La4Co2Si3Ge (Cm)

La4Co2Si3Ge was built from La2CoGe2 (C2/m) by replacing 75% of the Ge by Si in an ordered pattern.

How was it computed?
The geometry is from r2SCAN (VASP, 500 eV cutoff) under symmetry constraints. Values from PBEsol (Quantum ESPRESSO) and the machine-learned potential PET-OMat-S follow a separate relaxation.

Computing times, on virtual CPUs of a shared Intel Xeon server
Method | k-points | One run
r2SCAN (VASP) | 8×8×3 | not given
PBEsol (Quantum ESPRESSO) | 8×8×3 | 7.1 min on 8 CPUs
PET-OMat-S | n/a | under 1 s on 1 CPU
One run is the wall time to compute the 10-atom cell from scratch, at fixed geometry with those k-points, plus any analysis of its bands, orbitals and charges, which differs between methods.

The properties listed below are for a state with no moment on Co. The density of states is a broadened average over interpolated bands, and can be 20% or more from the value at the Fermi level itself.

Where are the atoms?
The crystal is monoclinic (Cm). Its primitive cell in extended XYZ format, in Å:
10
Lattice="5.5665 -2.0916 0.0189 5.5665 2.0916 0.0189 -5.0885 0 9.6522" pbc="T T T"
Co 4.073 0 1.992
Co 1.921 0 7.765
Si -4.16 0 8.751
Si 2.512 0 3.717
Si 3.495 0 5.999
Ge 10.273 0 0.89
La -0.827 0 3.848
La 6.841 0 5.828
La -1.105 0 8.261
La 7.2 0 1.401

What is known of its stability?
At 0 K, PET-OMat-S finds no imaginary vibration in a supercell of 40 atoms. Its r2SCAN energy of mixing from La2CoGe2 and La2CoSi2 in the C2/m structure is +8 meV/atom.

What does the calculation predict?
Formation energy (eV/atom): r2SCAN gives −0.636, PBEsol gives −0.642, PET-OMat-S gives −0.638
Volume per atom (Å³): r2SCAN gives 22.52, PBEsol gives 21.64, PET-OMat-S gives 22.52
Bulk modulus (GPa): PET-OMat-S gives 75
Density of states within 0.4 eV of E_F (states/eV per atom): r2SCAN gives 0.75, PBEsol gives 0.84

It has no band gap in r2SCAN, and the states at the Fermi level are mainly Co d and La d.